Relaxed structures: Ag5In

In Ag5In, every Ag atom was replaced by Cu, Pd or Au. Each began in the structure of Ag5In, and the atoms and the lattice relaxed within its symmetry.

Ag5In (P-6m2), relaxed in PBEsol (our DFT code):
{"group": "P-6m2", "cell": {"a": 2.948, "c": 14.092}, "sites": [["Ag", "1c", "1/3", "2/3", 0], ["Ag", "2g", 0, 0, 0.1632], ["Ag", "2h", "1/3", "2/3", 0.3264], ["In", "1b", 0, 0, 0.5]]}

Ag5In (P-6m2), relaxed in optB86b-vdW (VASP):
{"group": "P-6m2", "cell": {"a": 2.974, "c": 14.255}, "sites": [["Ag", "1c", "1/3", "2/3", 0], ["Ag", "2g", 0, 0, 0.1628], ["Ag", "2h", "1/3", "2/3", 0.3254], ["In", "1b", 0, 0, 0.5]]}

Ag5In (P-6m2), relaxed in optPBE-vdW (VASP):
{"group": "P-6m2", "cell": {"a": 3.029, "c": 14.512}, "sites": [["Ag", "1c", "1/3", "2/3", 0], ["Ag", "2g", 0, 0, 0.1625], ["Ag", "2h", "1/3", "2/3", 0.3245], ["In", "1b", 0, 0, 0.5]]}

Ag5In (P-6m2), relaxed in r2SCAN+SOC (our DFT code):
{"group": "P-6m2", "cell": {"a": 2.983, "c": 14.264}, "sites": [["Ag", "1c", "1/3", "2/3", 0], ["Ag", "2g", 0, 0, 0.1631], ["Ag", "2h", "1/3", "2/3", 0.3258], ["In", "1b", 0, 0, 0.5]]}

Ag5In (P-6m2), relaxed in HSE06 (our DFT code):
{"group": "P-6m2", "cell": {"a": 3.011, "c": 14.331}, "sites": [["Ag", "1c", "1/3", "2/3", 0], ["Ag", "2g", 0, 0, 0.1639], ["Ag", "2h", "1/3", "2/3", 0.3273], ["In", "1b", 0, 0, 0.5]]}

Ag5In (P-6m2), relaxed in LDA (SIESTA):
{"group": "P-6m2", "cell": {"a": 2.914, "c": 13.965}, "sites": [["Ag", "1c", "1/3", "2/3", 0], ["Ag", "2g", 0, 0, 0.1631], ["Ag", "2h", "1/3", "2/3", 0.3259], ["In", "1b", 0, 0, 0.5]]}

Cu5In (P-6m2), unstable to distortion according to a learned potential, relaxed in r2SCAN (our DFT code):
{"group": "P-6m2", "cell": {"a": 2.753, "c": 12.39}, "sites": [["Cu", "1c", "1/3", "2/3", 0], ["Cu", "2g", 0, 0, 0.1567], ["Cu", "2h", "1/3", "2/3", 0.3127], ["In", "1b", 0, 0, 0.5]]}

Cu5In (P-6m2), unstable to distortion according to a learned potential, relaxed in optB86b-vdW (VASP):
{"group": "P-6m2", "cell": {"a": 2.767, "c": 12.481}, "sites": [["Cu", "1c", "1/3", "2/3", 0], ["Cu", "2g", 0, 0, 0.1568], ["Cu", "2h", "1/3", "2/3", 0.3127], ["In", "1b", 0, 0, 0.5]]}

Cu5In (P-6m2), unstable to distortion according to a learned potential, relaxed in optPBE-vdW (VASP):
{"group": "P-6m2", "cell": {"a": 2.813, "c": 12.643}, "sites": [["Cu", "1c", "1/3", "2/3", 0], ["Cu", "2g", 0, 0, 0.1564], ["Cu", "2h", "1/3", "2/3", 0.3118], ["In", "1b", 0, 0, 0.5]]}

Cu5In (P-6m2), unstable to distortion according to a learned potential, relaxed in r2SCAN+SOC (our DFT code):
{"group": "P-6m2", "cell": {"a": 2.753, "c": 12.387}, "sites": [["Cu", "1c", "1/3", "2/3", 0], ["Cu", "2g", 0, 0, 0.1567], ["Cu", "2h", "1/3", "2/3", 0.3128], ["In", "1b", 0, 0, 0.5]]}

Cu5In (P-6m2), unstable to distortion according to a learned potential, relaxed in HSE06 (our DFT code):
{"group": "P-6m2", "cell": {"a": 2.79, "c": 12.596}, "sites": [["Cu", "1c", "1/3", "2/3", 0], ["Cu", "2g", 0, 0, 0.1577], ["Cu", "2h", "1/3", "2/3", 0.3148], ["In", "1b", 0, 0, 0.5]]}

Cu5In (P-6m2), unstable to distortion according to a learned potential, relaxed in LDA (SIESTA):
{"group": "P-6m2", "cell": {"a": 2.694, "c": 12.237}, "sites": [["Cu", "1c", "1/3", "2/3", 0], ["Cu", "2g", 0, 0, 0.1563], ["Cu", "2h", "1/3", "2/3", 0.3117], ["In", "1b", 0, 0, 0.5]]}

Pd5In (P-6m2), relaxed in PBEsol (our DFT code):
{"group": "P-6m2", "cell": {"a": 2.873, "c": 13.065}, "sites": [["In", "1b", 0, 0, 0.5], ["Pd", "1c", "1/3", "2/3", 0], ["Pd", "2g", 0, 0, 0.1649], ["Pd", "2h", "1/3", "2/3", 0.3345]]}

Pd5In (P-6m2), relaxed in optB86b-vdW (VASP):
{"group": "P-6m2", "cell": {"a": 2.899, "c": 13.146}, "sites": [["In", "1b", 0, 0, 0.5], ["Pd", "1c", "1/3", "2/3", 0], ["Pd", "2g", 0, 0, 0.1648], ["Pd", "2h", "1/3", "2/3", 0.3345]]}

Pd5In (P-6m2), relaxed in optPBE-vdW (VASP):
{"group": "P-6m2", "cell": {"a": 2.948, "c": 13.261}, "sites": [["In", "1b", 0, 0, 0.5], ["Pd", "1c", "1/3", "2/3", 0], ["Pd", "2g", 0, 0, 0.1649], ["Pd", "2h", "1/3", "2/3", 0.335]]}

Pd5In (P-6m2), relaxed in r2SCAN+SOC (our DFT code):
{"group": "P-6m2", "cell": {"a": 2.908, "c": 13.106}, "sites": [["In", "1b", 0, 0, 0.5], ["Pd", "1c", "1/3", "2/3", 0], ["Pd", "2g", 0, 0, 0.1653], ["Pd", "2h", "1/3", "2/3", 0.3356]]}

Pd5In (P-6m2), relaxed in HSE06 (our DFT code):
{"group": "P-6m2", "cell": {"a": 2.93, "c": 12.98}, "sites": [["In", "1b", 0, 0, 0.5], ["Pd", "1c", "1/3", "2/3", 0], ["Pd", "2g", 0, 0, 0.1649], ["Pd", "2h", "1/3", "2/3", 0.337]]}

Pd5In (P-6m2), relaxed in LDA (SIESTA):
{"group": "P-6m2", "cell": {"a": 2.837, "c": 12.984}, "sites": [["In", "1b", 0, 0, 0.5], ["Pd", "1c", "1/3", "2/3", 0], ["Pd", "2g", 0, 0, 0.1643], ["Pd", "2h", "1/3", "2/3", 0.3327]]}

Au5In (P-6m2), relaxed in PBEsol (our DFT code):
{"group": "P-6m2", "cell": {"a": 2.957, "c": 14.1}, "sites": [["Au", "1c", "1/3", "2/3", 0], ["Au", "2g", 0, 0, 0.1636], ["Au", "2h", "1/3", "2/3", 0.3291], ["In", "1b", 0, 0, 0.5]]}

Au5In (P-6m2), relaxed in optB86b-vdW (VASP):
{"group": "P-6m2", "cell": {"a": 2.982, "c": 14.278}, "sites": [["Au", "1c", "1/3", "2/3", 0], ["Au", "2g", 0, 0, 0.1632], ["Au", "2h", "1/3", "2/3", 0.3282], ["In", "1b", 0, 0, 0.5]]}

Au5In (P-6m2), relaxed in optPBE-vdW (VASP):
{"group": "P-6m2", "cell": {"a": 3.032, "c": 14.478}, "sites": [["Au", "1c", "1/3", "2/3", 0], ["Au", "2g", 0, 0, 0.1627], ["Au", "2h", "1/3", "2/3", 0.3272], ["In", "1b", 0, 0, 0.5]]}

Au5In (P-6m2), relaxed in r2SCAN+SOC (our DFT code):
{"group": "P-6m2", "cell": {"a": 2.99, "c": 14.094}, "sites": [["Au", "1c", "1/3", "2/3", 0], ["Au", "2g", 0, 0, 0.1638], ["Au", "2h", "1/3", "2/3", 0.3295], ["In", "1b", 0, 0, 0.5]]}

Au5In (P-6m2), relaxed in HSE06 (our DFT code):
{"group": "P-6m2", "cell": {"a": 2.996, "c": 14.188}, "sites": [["Au", "1c", "1/3", "2/3", 0], ["Au", "2g", 0, 0, 0.1646], ["Au", "2h", "1/3", "2/3", 0.3306], ["In", "1b", 0, 0, 0.5]]}

Au5In (P-6m2), relaxed in LDA (SIESTA):
{"group": "P-6m2", "cell": {"a": 2.93, "c": 14.139}, "sites": [["Au", "1c", "1/3", "2/3", 0], ["Au", "2g", 0, 0, 0.1641], ["Au", "2h", "1/3", "2/3", 0.3292], ["In", "1b", 0, 0, 0.5]]}

Pd5In (P-6m2), held on the lattice of Ag5In, relaxed in r2SCAN (our DFT code):
{"group": "P-6m2", "cell": {"a": 2.984, "c": 14.275}, "sites": [["In", "1b", 0, 0, 0.5], ["Pd", "1c", "1/3", "2/3", 0], ["Pd", "2g", 0, 0, 0.1673], ["Pd", "2h", "1/3", "2/3", 0.3413]]}

Pd5In (P-6m2), held on the lattice of Ag5In, relaxed in PBEsol (our DFT code):
{"group": "P-6m2", "cell": {"a": 2.948, "c": 14.087}, "sites": [["In", "1b", 0, 0, 0.5], ["Pd", "1c", "1/3", "2/3", 0], ["Pd", "2g", 0, 0, 0.1661], ["Pd", "2h", "1/3", "2/3", 0.3377]]}

Pd5In (P-6m2), held on the lattice of Ag5In, relaxed in optB86b-vdW (VASP):
{"group": "P-6m2", "cell": {"a": 2.974, "c": 14.257}, "sites": [["In", "1b", 0, 0, 0.5], ["Pd", "1c", "1/3", "2/3", 0], ["Pd", "2g", 0, 0, 0.1663], ["Pd", "2h", "1/3", "2/3", 0.3381]]}

Pd5In (P-6m2), held on the lattice of Ag5In, relaxed in optPBE-vdW (VASP):
{"group": "P-6m2", "cell": {"a": 3.029, "c": 14.513}, "sites": [["In", "1b", 0, 0, 0.5], ["Pd", "1c", "1/3", "2/3", 0], ["Pd", "2g", 0, 0, 0.1666], ["Pd", "2h", "1/3", "2/3", 0.3399]]}

Pd5In (P-6m2), held on the lattice of Ag5In, relaxed in r2SCAN+SOC (our DFT code):
{"group": "P-6m2", "cell": {"a": 2.982, "c": 14.264}, "sites": [["In", "1b", 0, 0, 0.5], ["Pd", "1c", "1/3", "2/3", 0], ["Pd", "2g", 0, 0, 0.167], ["Pd", "2h", "1/3", "2/3", 0.3407]]}

Pd5In (P-6m2), held on the lattice of Ag5In, relaxed in HSE06 (our DFT code):
{"group": "P-6m2", "cell": {"a": 3.011, "c": 14.339}, "sites": [["In", "1b", 0, 0, 0.5], ["Pd", "1c", "1/3", "2/3", 0], ["Pd", "2g", 0, 0, 0.169], ["Pd", "2h", "1/3", "2/3", 0.3457]]}

Pd5In (P-6m2), held on the lattice of Ag5In, relaxed in LDA (SIESTA):
{"group": "P-6m2", "cell": {"a": 2.913, "c": 13.969}, "sites": [["In", "1b", 0, 0, 0.5], ["Pd", "1c", "1/3", "2/3", 0], ["Pd", "2g", 0, 0, 0.1647], ["Pd", "2h", "1/3", "2/3", 0.3341]]}
